Relaxed structures from a DFT study of F on As's site in InAs (F-43m); neutral, F relaxed off the site, like an interstitial beside a vacancy

They can include metastable forms, forms that only their symmetry keeps from distorting, and reference structures, such as a clean host or a free molecule. Many lattices were held, and may come from another functional.

A supercell with the defect (31 As, 1 F and 32 In atoms), relaxed in r2SCAN:
64
Lattice="0 12.2627 0 -12.2627 0 0 0 0 12.2627" pbc="T T T"
In -3.04 3.063 0.025
In 0.001 12.022 0.002
In -9.633 3.078 0.432
F -10.73 0.317 1.529
As -4.6 1.534 1.53
As -7.703 4.605 1.54
As -1.497 4.606 1.52
As -10.731 7.628 1.531
As -4.6 7.626 1.53
As -7.62 10.671 1.477
As -1.579 10.671 1.584
In -11.834 3.08 2.634
In -6.163 3.064 3.039
In -3.011 0.076 3.09
In -3.061 6.088 3.073
In -9.145 6.171 3.118
In -0.01 9.128 3.072
In -6.077 9.202 3.077
In -9.203 12.023 3.061
As -1.322 1.668 4.385
As -7.751 1.503 4.509
As -10.721 4.606 4.559
As -4.608 4.562 4.595
As -1.558 7.638 4.619
As -7.622 7.713 4.639
As -10.784 10.671 4.642
As -4.568 10.782 4.592
In -2.986 3.033 6.049
In -6.153 0.025 6.111
In -0.028 0.076 6.074
In -9.225 3.063 6.101
In -6.12 6.111 6.144
In -0.011 6.088 6.122
In -3.073 9.216 6.135
In -9.187 9.202 6.187
As -1.53 10.782 7.63
As -10.73 1.534 7.662
As -4.6 1.564 7.662
As -7.666 4.562 7.653
As -1.532 4.562 7.671
As -10.731 7.627 7.661
As -4.599 7.672 7.662
As -7.668 10.782 7.693
In -0.015 9.202 9.139
In -3.049 0.025 9.215
In -12.239 3.063 9.225
In -9.192 6.088 9.204
In -3.082 6.111 9.183
In -6.13 9.216 9.192
In -9.174 0.075 9.253
In -6.216 3.032 9.278
As -4.591 4.562 10.728
As -7.642 7.638 10.704
As -1.577 7.713 10.684
As -10.677 10.671 10.681
As -4.631 10.782 10.731
As -1.447 1.503 10.813
As -10.74 4.606 10.765
As -7.877 1.668 10.939
In -6.191 0.075 12.236
In -0.056 6.171 12.208
In -3.125 9.202 12.25
In -6.143 6.088 12.253
In -9.193 9.128 12.255

A supercell with the defect (107 As, 1 F and 108 In atoms), relaxed in r2SCAN:
216
Lattice="0 18.3941 0 -18.3941 0 0 0 0 18.3941" pbc="T T T"
In -6.126 0.009 0.003
In -9.205 3.063 0.007
In -3.032 3.077 0.024
In -12.288 6.121 0.004
In -15.338 9.19 0.009
In -9.198 9.177 0.002
In -9.217 15.36 -0.001
In -18.387 18.156 0.01
In -15.77 3.083 0.44
F -16.866 0.328 1.537
As -10.747 1.533 1.534
As -4.581 1.533 1.531
As -13.837 4.611 1.538
As -7.665 4.594 1.532
As -1.49 4.61 1.524
As -16.862 7.65 1.533
As -10.739 7.652 1.537
As -4.589 7.651 1.527
As -13.789 10.724 1.531
As -7.664 10.716 1.532
As -1.54 10.724 1.535
As -16.863 13.762 1.533
As -10.716 13.783 1.524
As -4.614 13.782 1.542
As -13.758 16.796 1.483
As -7.664 16.872 1.533
As -1.575 16.795 1.583
In -17.946 3.086 2.616
In -12.298 3.077 3.038
In -9.202 0.009 3.061
In -3.002 0.069 3.09
In -6.124 3.062 3.056
In -9.207 6.117 3.068
In -3.039 6.12 3.06
In -15.283 6.176 3.107
In -18.385 9.19 3.055
In -12.24 9.214 3.07
In -6.131 9.175 3.062
In -15.321 12.244 3.073
In -3.08 12.244 3.071
In -9.172 12.27 3.069
In -12.239 15.298 3.074
In -0.013 15.262 3.078
In -6.112 15.359 3.067
In -15.339 18.156 3.058
As -1.291 1.66 4.356
As -13.899 1.513 4.495
As -7.661 1.534 4.594
As -16.854 4.609 4.554
As -10.751 4.581 4.594
As -4.578 4.587 4.582
As -7.664 7.643 4.6
As -13.766 7.712 4.629
As -1.531 7.671 4.596
As -16.864 10.724 4.605
As -10.708 10.743 4.606
As -4.614 10.716 4.605
As -13.791 13.783 4.604
As -7.651 13.821 4.598
As -1.555 13.764 4.62
As -16.912 16.795 4.64
As -10.737 16.867 4.594
As -4.562 16.899 4.586
In -2.932 3.051 5.997
In -12.321 0.01 6.073
In -6.108 0.017 6.129
In -0.026 0.069 6.067
In -15.354 3.077 6.097
In -9.205 3.06 6.124
In -18.39 6.12 6.103
In -12.259 6.131 6.135
In -6.12 6.108 6.126
In -9.189 9.189 6.133
In -3.07 9.19 6.134
In -0.006 12.244 6.145
In -12.251 12.264 6.143
In -6.133 12.271 6.132
In -9.193 15.345 6.136
In -3.066 15.343 6.131
In -15.324 9.216 6.154
In -15.321 15.297 6.158
As -16.861 1.533 7.646
As -10.764 1.521 7.63
As -4.527 1.569 7.591
As -13.799 4.581 7.644
As -1.517 4.587 7.642
As -1.521 16.899 7.628
As -7.665 4.585 7.66
As -4.6 7.65 7.664
As -16.857 7.651 7.653
As -10.724 7.658 7.671
As -13.788 10.744 7.687
As -7.662 10.731 7.665
As -1.54 10.716 7.678
As -16.871 13.782 7.679
As -10.723 13.808 7.671
As -4.599 13.806 7.663
As -13.799 16.866 7.658
As -7.655 16.882 7.661
In -15.332 0.009 9.19
In -9.207 0.013 9.186
In -3.064 0.017 9.173
In -18.385 3.062 9.189
In -12.269 3.059 9.19
In -6.102 3.053 9.167
In -15.325 6.117 9.187
In -9.193 6.12 9.201
In -3.062 6.108 9.184
In -18.392 9.175 9.195
In -12.261 9.189 9.205
In -6.13 9.192 9.194
In -15.325 12.271 9.222
In -9.195 12.263 9.199
In -3.067 12.27 9.197
In -12.258 15.344 9.202
In -6.132 15.34 9.197
In -0.003 15.359 9.177
As -13.8 1.533 10.733
As -7.665 1.544 10.73
As -1.53 1.534 10.726
As -16.862 4.594 10.73
As -10.734 4.585 10.73
As -4.596 4.585 10.73
As -13.794 7.643 10.731
As -1.536 7.644 10.728
As -7.665 7.66 10.73
As -16.861 10.715 10.729
As -10.73 10.731 10.733
As -4.6 10.73 10.726
As -13.796 13.821 10.746
As -7.664 13.802 10.729
As -1.534 13.821 10.715
As -16.862 16.872 10.729
As -10.732 16.881 10.739
As -4.596 16.882 10.72
In -0.004 12.27 12.237
In -18.391 0.009 12.267
In -12.266 0.016 12.284
In -6.121 0.013 12.272
In -15.336 3.063 12.27
In -9.228 3.052 12.292
In -3.06 3.06 12.269
In -12.268 6.108 12.275
In -6.136 6.12 12.259
In -0.004 6.117 12.272
In -15.331 9.176 12.262
In -9.2 9.192 12.265
In -3.069 9.189 12.254
In -12.262 12.27 12.262
In -6.135 12.263 12.259
In -9.196 15.338 12.261
In -3.071 15.345 12.258
In -15.328 15.36 12.281
As -16.863 1.533 13.812
As -4.565 1.521 13.829
As -13.811 4.586 13.818
As -7.666 4.585 13.799
As -1.53 4.581 13.816
As -10.731 7.65 13.795
As -16.867 7.652 13.804
As -4.606 7.659 13.789
As -13.79 10.716 13.782
As -7.669 10.731 13.795
As -1.541 10.743 13.773
As -16.853 13.783 13.781
As -10.731 13.806 13.796
As -4.607 13.808 13.788
As -13.807 16.898 13.832
As -7.675 16.882 13.797
As -1.529 16.867 13.801
As -10.802 1.566 13.867
In -9.219 0.016 15.33
In -6.125 3.06 15.334
In -9.21 6.108 15.332
In -3.069 6.131 15.324
In -12.261 9.189 15.325
In -6.141 9.189 15.326
In -0.005 9.215 15.305
In -15.323 12.243 15.314
In -9.198 12.27 15.327
In -3.079 12.264 15.315
In -12.263 15.342 15.328
In -6.137 15.344 15.322
In -0.009 15.299 15.303
In -3.008 0.01 15.386
In -15.306 0.065 15.389
In -18.367 3.077 15.362
In -15.334 6.122 15.352
In -12.397 3.048 15.462
As -1.564 7.712 16.831
As -13.775 13.764 16.84
As -16.813 16.796 16.823
As -7.668 1.533 16.865
As -16.868 4.611 16.902
As -10.752 4.587 16.876
As -4.58 4.582 16.864
As -7.666 7.644 16.859
As -13.799 7.671 16.864
As -16.86 10.724 16.855
As -10.717 10.716 16.855
As -4.622 10.744 16.853
As -7.681 13.822 16.86
As -1.539 13.784 16.855
As -10.767 16.898 16.872
As -4.594 16.866 16.864
As -1.43 1.513 16.964
As -14.034 1.648 17.099
In -0.042 6.177 18.348
In -12.324 0.066 18.371
In -6.123 6.117 18.39
In -3.089 9.217 18.388
In -12.25 12.244 18.388
In -0.009 12.245 18.386
In -6.157 12.272 18.39
In -15.317 15.26 18.381
In -3.093 15.298 18.385

A supercell with the defect (31 As, 1 F and 32 In atoms), relaxed in HSE06 with r2SCAN's correction to the forces for the k-mesh:
64
Lattice="0 12.2189 0 -12.2189 0 0 0 0 12.2189" pbc="T T T"
In -3.03 3.048 0.023
In -9.594 3.098 0.428
F -10.697 0.307 1.523
As -4.584 1.526 1.525
As -7.667 4.595 1.54
As -1.498 4.593 1.509
As -10.692 7.6 1.526
As -4.584 7.601 1.524
As -7.591 10.63 1.471
As -1.575 10.629 1.578
In -11.793 3.097 2.627
In -6.138 3.049 3.031
In -3.001 0.073 3.079
In -3.053 6.068 3.061
In -9.111 6.152 3.108
In -0.011 9.093 3.062
In -6.055 9.168 3.066
In -9.164 11.971 3.056
As -1.32 1.66 4.371
As -7.721 1.494 4.496
As -10.675 4.594 4.55
As -4.591 4.545 4.579
As -1.553 7.609 4.603
As -7.593 7.686 4.624
As -10.746 10.63 4.626
As -4.551 10.741 4.577
In -2.974 3.021 6.027
In -6.129 0.023 6.092
In -0.028 0.074 6.052
In -9.189 3.048 6.082
In -6.097 6.088 6.122
In -0.011 6.068 6.102
In -3.062 9.181 6.114
In -9.154 9.168 6.165
As -10.692 1.526 7.635
As -4.584 1.559 7.634
As -7.639 4.545 7.626
As -1.527 4.545 7.643
As -10.693 7.601 7.633
As -4.583 7.642 7.636
As -1.525 10.741 7.603
As -7.642 10.742 7.666
In -0.014 9.167 9.107
In -3.042 0.023 9.178
In -9.14 0.074 9.221
In -12.197 3.049 9.189
In -6.193 3.022 9.245
In -9.159 6.069 9.167
In -3.069 6.088 9.151
In -6.108 9.183 9.159
As -1.571 7.686 10.647
As -10.639 10.63 10.643
As -4.574 4.545 10.691
As -10.707 4.594 10.719
As -7.615 7.609 10.665
As -4.614 10.742 10.693
As -1.446 1.495 10.77
As -7.847 1.664 10.899
In -6.169 0.076 12.191
In -6.118 6.069 12.208
In -0.056 6.151 12.164
In -9.159 9.094 12.211
In -3.114 9.167 12.206
In -0.01 11.971 12.211

A supercell with the defect (31 As, 1 F and 32 In atoms), relaxed in PBEsol with r2SCAN's correction to the forces for the k-mesh:
64
Lattice="0 12.2452 0 -12.2452 0 0 0 0 12.2452" pbc="T T T"
In -3.034 3.054 0.027
In -12.24 12.012 0.007
In -9.625 3.06 0.441
F -10.714 0.397 1.53
As -4.591 1.525 1.53
As -7.693 4.589 1.536
As -1.49 4.589 1.524
As -10.714 7.604 1.53
As -4.591 7.614 1.53
As -7.608 10.656 1.47
As -1.575 10.656 1.59
In -11.805 3.06 2.621
In -6.151 3.054 3.036
In -3 0.081 3.094
In -3.054 6.076 3.07
In -9.128 6.155 3.118
In -0.006 9.107 3.067
In -6.067 9.192 3.072
In -9.191 12.012 3.056
As -1.313 1.682 4.375
As -7.736 1.499 4.508
As -10.708 4.589 4.551
As -4.603 4.554 4.59
As -1.555 7.624 4.616
As -7.611 7.704 4.633
As -10.774 10.656 4.636
As -4.558 10.768 4.588
In -2.98 3.029 6.041
In -6.142 0.026 6.105
In -0.032 0.081 6.061
In -9.211 3.054 6.095
In -6.111 6.103 6.135
In -0.009 6.076 6.115
In -3.067 9.202 6.128
In -9.174 9.192 6.179
As -7.655 4.554 7.641
As -1.526 10.768 7.619
As -10.714 1.525 7.653
As -4.591 1.565 7.653
As -1.528 4.554 7.664
As -10.714 7.614 7.653
As -4.591 7.658 7.653
As -7.656 10.768 7.686
In -0.011 9.192 9.129
In -3.043 0.026 9.203
In -9.153 0.081 9.246
In -12.22 3.054 9.212
In -9.176 6.076 9.193
In -3.074 6.103 9.173
In -6.118 9.202 9.18
In -6.205 3.029 9.267
As -4.58 4.554 10.716
As -7.628 7.624 10.69
As -1.572 7.704 10.672
As -10.654 10.656 10.669
As -4.625 10.768 10.718
As -1.446 1.499 10.798
As -10.72 4.589 10.754
As -7.869 1.682 10.931
In -6.185 0.081 12.214
In -6.131 6.076 12.238
In -0.057 6.155 12.19
In -9.179 9.107 12.241
In -3.118 9.192 12.235
